Crystal record: HfTi3S2Se4Te2 (Cm)

This crystal was derived from Hf2SSe2Te (Pm; itself made from PtSSe by substitution) by replacing 75% of the Hf by Ti in an ordered pattern.

We optimised the atoms and lattice with plane-wave r2SCAN+D3(BJ) in VASP, keeping the symmetry. For comparison we relaxed it with rev-vdW-DF2 (VASP).

Computing times, on virtual CPUs of a shared Intel Xeon server
Method | k-points | One run
r2SCAN+D3(BJ) (VASP) | 5×5×5 | not given
r2SCAN+D3(BJ) (GPAW) | 5×5×5 | 4.4 min on 8 CPUs
rev-vdW-DF2 (VASP) | 5×5×5 | not given
One run is the wall time to compute the 12-atom cell from scratch, at fixed geometry with those k-points, plus any analysis of its bands, orbitals and charges, which differs between methods.

The formation energy's elemental references include the S8 molecule. The density of states is a broadened average over interpolated bands, and can be 20% or more from the value at the Fermi level itself.

Method | Formation energy (eV/atom) | Volume per atom (Å³) | Density of states within 0.4 eV of E_F (states/eV per atom)
r2SCAN+D3(BJ) | −1.293 | 23.68 | 0.29
rev-vdW-DF2 | −1.150 | 23.28 | 0.39

It has no band gap in r2SCAN+D3(BJ), and the states at the Fermi level are mainly Ti d. With 7×7×7 k-points in place of 5×5×5, r2SCAN+D3(BJ) gives a density of states within 0.4 eV of E_F of 0.32 states/eV per atom.

Its r2SCAN+D3(BJ) energy of mixing from Hf2SSe2Te and Ti2SSe2Te in the Pm structure is +18 meV/atom.

data_HfTi3S2Se4Te2
_symmetry_space_group_name_H-M 'Cm'
_symmetry_Int_Tables_number 8
_cell_length_a 12.534
_cell_length_b 7.177
_cell_length_c 8.865
_cell_angle_alpha 90
_cell_angle_beta 134.56
_cell_angle_gamma 90
loop_
_atom_site_label
_atom_site_fract_x
_atom_site_fract_y
_atom_site_fract_z
S1 0.9375 0 0.2094
S2 0.4423 0 0.2124
Se1 0.1268 0.2568 0.7473
Se2 0.3874 0 0.7695
Se3 0.8769 0 0.7607
Te1 0.222 0.2553 0.2851
Ti1 0.4124 0.2515 0.0014
Hf1 0.1661 0 0.9889
Ti2 0.6673 0 0.9915